Relaxed structures: Mo3IrCuAl3

One point defect at a time was put into Mo3IrCuAl3: Cu-on-Al antisite (next to 3 Al, 3 Cu, 1 Ir and 4 Mo); Ir-on-Cu antisite; Ir interstitial. The perfect cell has 32 atoms. Its lattice was held, and the atoms relaxed.

A neutral Cu-on-Al antisite (next to 3 Al, 3 Cu, 1 Ir and 4 Mo) in Mo3IrCuAl3 (P3m1), 32-atom cell, relaxed in PBEsol (VASP):
{"group": "P3m1", "cell": {"a": 8.489, "c": 7.915}, "sites": [["Al", "1c", "2/3", "1/3", 0.1694], ["Al", "1c", "2/3", "1/3", 0.8044], ["Al", "3d", 0.1667, 0.3334, 0.816], ["Al", "3d", 0.1696, 0.3392, 0.186], ["Al", "3d", 0.337, 0.1685, 0.3981], ["Cu", "1a", 0, 0, 0.2794], ["Cu", "1b", "1/3", "2/3", 0.3892], ["Cu", "3d", 0.503, 0.0059, 0.2792], ["Ir", "1b", "1/3", "2/3", 0.7124], ["Ir", "3d", 0.3328, 0.1664, 0.7116], ["Mo", "1a", 0, 0, 0.61], ["Mo", "1a", 0, 0, 0.9495], ["Mo", "1b", "1/3", "2/3", 0.0584], ["Mo", "3d", 0.007, 0.5035, 0.6087], ["Mo", "3d", 0.331, 0.1655, 0.06], ["Mo", "3d", 0.5004, 0.0008, 0.9495]]}

A neutral Ir-on-Cu antisite in Mo3IrCuAl3 (P3m1), 32-atom cell, relaxed in PBEsol (VASP):
{"group": "P3m1", "cell": {"a": 8.489, "c": 7.915}, "sites": [["Al", "1b", "1/3", "2/3", 0.403], ["Al", "1c", "2/3", "1/3", 0.1729], ["Al", "1c", "2/3", "1/3", 0.8163], ["Al", "3d", 0.1666, 0.3332, 0.8121], ["Al", "3d", 0.1667, 0.3334, 0.1782], ["Al", "3d", 0.3351, 0.1675, 0.3974], ["Cu", "3d", 0.5012, 0.0024, 0.2829], ["Ir", "1a", 0, 0, 0.2792], ["Ir", "1b", "1/3", "2/3", 0.7171], ["Ir", "3d", 0.3326, 0.1663, 0.7116], ["Mo", "1a", 0, 0, 0.5973], ["Mo", "1a", 0, 0, 0.94], ["Mo", "1b", "1/3", "2/3", 0.0663], ["Mo", "3d", 0.0008, 0.5004, 0.9529], ["Mo", "3d", 0.3342, 0.1671, 0.0559], ["Mo", "3d", 0.5007, 0.0014, 0.6116]]}

A neutral Ir interstitial in Mo3IrCuAl3 (P3m1), 32-atom cell, relaxed in PBEsol (VASP):
33
Lattice="0 0 7.9148 8.4891 0 0 -4.2446 7.3518 0" pbc="T T T"
Mo 6.427 1.261 0.413
Mo 0.064 4.938 0.446
Mo 4.306 4.936 0.413
Mo 2.181 1.259 0.509
Al 0.053 0.031 1.51
Al 4.303 0.034 1.52
Al -2.054 3.715 1.504
Al 2.181 3.71 1.52
Ir 0.071 2.482 2.326
Ir 4.303 2.485 2.293
Ir -2.06 6.172 2.326
Ir 2.165 6.151 2.296
Mo 6.405 1.274 3.098
Mo 0.056 4.934 3.139
Mo 4.306 4.91 3.098
Mo 2.217 1.28 3.206
Cu 0.059 0.034 4.199
Al 4.328 2.499 4.8
Al 0.054 2.559 4.823
Al -2.002 6.119 4.823
Al 2.149 6.142 4.8
Ir 2.18 1.259 5.734
Cu 6.456 1.272 5.712
Cu 4.329 4.955 5.712
Cu 0.047 4.929 5.752
Al 4.316 0.044 6.54
Al 2.196 3.716 6.54
Al -2.066 3.708 6.59
Al 0.067 0.039 6.671
Mo 0.064 2.509 7.526
Mo 4.308 2.487 7.501
Mo -2.04 6.152 7.526
Mo 2.174 6.157 7.471
